Relaxed structures: CaHfO3

In CaHfO3, one Ca atom in 8 (4-fold site) was replaced by Na or La. All runs used one cell of 40 atoms, in which the atoms and the lattice relaxed.

CaHfO3 (Cmcm), relaxed in r2SCAN:
{"group": "Cmcm", "cell": {"a": 7.967, "b": 8.032, "c": 8.041}, "sites": [["Ca", "4c", 0, 0.0072, 0.25], ["Ca", "4c", 0, 0.4819, 0.25], ["Hf", "8d", 0.25, 0.25, 0], ["O", "8e", 0.1864, 0, 0], ["O", "8f", 0, 0.3088, 0.552], ["O", "8g", 0.1904, 0.2582, 0.25]]}

CaHfO3 (Cmcm), relaxed in PBEsol:
{"group": "Cmcm", "cell": {"a": 7.937, "b": 8.007, "c": 8.015}, "sites": [["Ca", "4c", 0, 0.0096, 0.25], ["Ca", "4c", 0, 0.4815, 0.25], ["Hf", "8d", 0.25, 0.25, 0], ["O", "8e", 0.1849, 0, 0], ["O", "8f", 0, 0.3101, 0.5527], ["O", "8g", 0.1889, 0.258, 0.25]]}

CaHfO3 (Cmcm), relaxed in r2SCAN+rVV10:
{"group": "Cmcm", "cell": {"a": 7.943, "b": 8.011, "c": 8.022}, "sites": [["Ca", "4c", 0, 0.0059, 0.25], ["Ca", "4c", 0, 0.4817, 0.25], ["Hf", "8d", 0.25, 0.25, 0], ["O", "8e", 0.1858, 0, 0], ["O", "8f", 0, 0.3092, 0.5525], ["O", "8g", 0.1901, 0.2581, 0.25]]}

Na substituting for Ca (4-fold site) in CaHfO3 (Cmcm), 1 in 8, relaxed in r2SCAN:
{"group": "Imm2", "cell": {"a": 7.956, "b": 16.107, "c": 8.019}, "sites": [["Ca", "2a", 0, 0, 0.0048], ["Ca", "2b", 0, 0.5, 0.0154], ["Ca", "2b", 0, 0.5, 0.4851], ["Ca", "4d", 0, 0.2496, 0.0003], ["Ca", "4d", 0, 0.2546, 0.5197], ["Hf", "8e", 0.247, 0.1245, 0.7487], ["Hf", "8e", 0.2471, 0.1243, 0.2527], ["Na", "2a", 0, 0, 0.4842], ["O", "4c", 0.1906, 0.5, 0.2624], ["O", "4c", 0.1931, 0, 0.2473], ["O", "4d", 0, 0.1002, 0.695], ["O", "4d", 0, 0.157, 0.3028], ["O", "4d", 0, 0.3507, 0.3072], ["O", "4d", 0, 0.3976, 0.6881], ["O", "8e", 0.1831, 0.3751, 0.9998], ["O", "8e", 0.1869, 0.1268, 0.9998], ["O", "8e", 0.1929, 0.2499, 0.7402]]}

Na substituting for Ca (4-fold site) in CaHfO3 (Cmcm), 1 in 8, relaxed in PBEsol:
{"group": "Imm2", "cell": {"a": 7.926, "b": 16.059, "c": 7.996}, "sites": [["Ca", "2a", 0, 0, 0.005], ["Ca", "2b", 0, 0.5, 0.0187], ["Ca", "2b", 0, 0.5, 0.4855], ["Ca", "4d", 0, 0.2497, 0.9952], ["Ca", "4d", 0, 0.2551, 0.5206], ["Hf", "8e", 0.2467, 0.1243, 0.2525], ["Hf", "8e", 0.2472, 0.1246, 0.7489], ["Na", "2a", 0, 0, 0.4839], ["O", "4c", 0.1895, 0.5, 0.2634], ["O", "4c", 0.1919, 0, 0.2448], ["O", "4d", 0, 0.0997, 0.6953], ["O", "4d", 0, 0.1573, 0.3052], ["O", "4d", 0, 0.3507, 0.3086], ["O", "4d", 0, 0.3973, 0.6866], ["O", "8e", 0.1819, 0.3755, 0.9999], ["O", "8e", 0.1854, 0.1275, 0.9999], ["O", "8e", 0.1913, 0.2499, 0.7408]]}

Na substituting for Ca (4-fold site) in CaHfO3 (Cmcm), 1 in 8, relaxed in r2SCAN+rVV10:
{"group": "Imm2", "cell": {"a": 7.93, "b": 16.07, "c": 7.997}, "sites": [["Ca", "2a", 0, 0, 0.9954], ["Ca", "2b", 0, 0.5, 0.5153], ["Ca", "2b", 0, 0.5, 0.9862], ["Ca", "4d", 0, 0.2495, 0.9973], ["Ca", "4d", 0, 0.2544, 0.4803], ["Hf", "8e", 0.2469, 0.1245, 0.2514], ["Hf", "8e", 0.2472, 0.1243, 0.7471], ["Na", "2a", 0, 0, 0.5164], ["O", "4c", 0.1902, 0.5, 0.7382], ["O", "4c", 0.1924, 0, 0.7515], ["O", "4d", 0, 0.0999, 0.3065], ["O", "4d", 0, 0.1575, 0.6976], ["O", "4d", 0, 0.3505, 0.6926], ["O", "4d", 0, 0.3979, 0.3123], ["O", "8e", 0.1823, 0.3749, 0.0002], ["O", "8e", 0.1863, 0.1264, 0.0002], ["O", "8e", 0.1928, 0.2499, 0.2597]]}

La substituting for Ca (4-fold site) in CaHfO3 (Cmcm), 1 in 8, relaxed in r2SCAN:
{"group": "Imm2", "cell": {"a": 7.985, "b": 16.179, "c": 8.057}, "sites": [["Ca", "2a", 0, 0, 0.0068], ["Ca", "2b", 0, 0.5, 0.5106], ["Ca", "2b", 0, 0.5, 0.9825], ["Ca", "4d", 0, 0.2509, 0.0137], ["Ca", "4d", 0, 0.251, 0.4797], ["Hf", "8e", 0.2478, 0.3741, 0.7467], ["Hf", "8e", 0.25, 0.1257, 0.7534], ["La", "2a", 0, 0, 0.5239], ["O", "4c", 0.1949, 0, 0.7615], ["O", "4c", 0.1961, 0.5, 0.7293], ["O", "4d", 0, 0.099, 0.3022], ["O", "4d", 0, 0.147, 0.6825], ["O", "4d", 0, 0.3487, 0.6919], ["O", "4d", 0, 0.3967, 0.3123], ["O", "8e", 0.1832, 0.13, 0.0001], ["O", "8e", 0.1914, 0.3813, 0.9995], ["O", "8e", 0.1924, 0.2497, 0.2579]]}

La substituting for Ca (4-fold site) in CaHfO3 (Cmcm), 1 in 8, relaxed in PBEsol:
{"group": "Imm2", "cell": {"a": 7.952, "b": 16.125, "c": 8.029}, "sites": [["Ca", "2a", 0, 0, 0.9952], ["Ca", "2b", 0, 0.5, 0.0202], ["Ca", "2b", 0, 0.5, 0.4886], ["Ca", "4d", 0, 0.2507, 0.5207], ["Ca", "4d", 0, 0.2508, 0.9838], ["Hf", "8e", 0.2478, 0.3742, 0.2532], ["Hf", "8e", 0.25, 0.1256, 0.2466], ["La", "2a", 0, 0, 0.4757], ["O", "4c", 0.1931, 0, 0.2387], ["O", "4c", 0.1948, 0.5, 0.2706], ["O", "4d", 0, 0.0988, 0.6961], ["O", "4d", 0, 0.1465, 0.3199], ["O", "4d", 0, 0.3484, 0.3097], ["O", "4d", 0, 0.397, 0.6863], ["O", "8e", 0.1813, 0.13, 0.9999], ["O", "8e", 0.1903, 0.3815, 0.0004], ["O", "8e", 0.1913, 0.2498, 0.7421]]}

La substituting for Ca (4-fold site) in CaHfO3 (Cmcm), 1 in 8, relaxed in r2SCAN+rVV10:
{"group": "Imm2", "cell": {"a": 7.961, "b": 16.144, "c": 8.035}, "sites": [["Ca", "2a", 0, 0, 0.9921], ["Ca", "2b", 0, 0.5, 0.0165], ["Ca", "2b", 0, 0.5, 0.4895], ["Ca", "4d", 0, 0.2509, 0.5204], ["Ca", "4d", 0, 0.2514, 0.9876], ["Hf", "8e", 0.2479, 0.3741, 0.2534], ["Hf", "8e", 0.2499, 0.1257, 0.2465], ["La", "2a", 0, 0, 0.4759], ["O", "4c", 0.1948, 0, 0.2378], ["O", "4c", 0.1962, 0.5, 0.271], ["O", "4d", 0, 0.0989, 0.6974], ["O", "4d", 0, 0.1472, 0.318], ["O", "4d", 0, 0.3484, 0.3084], ["O", "4d", 0, 0.3968, 0.6873], ["O", "8e", 0.1824, 0.1302, 0.9999], ["O", "8e", 0.1909, 0.3814, 0.0005], ["O", "8e", 0.1922, 0.2497, 0.7422]]}
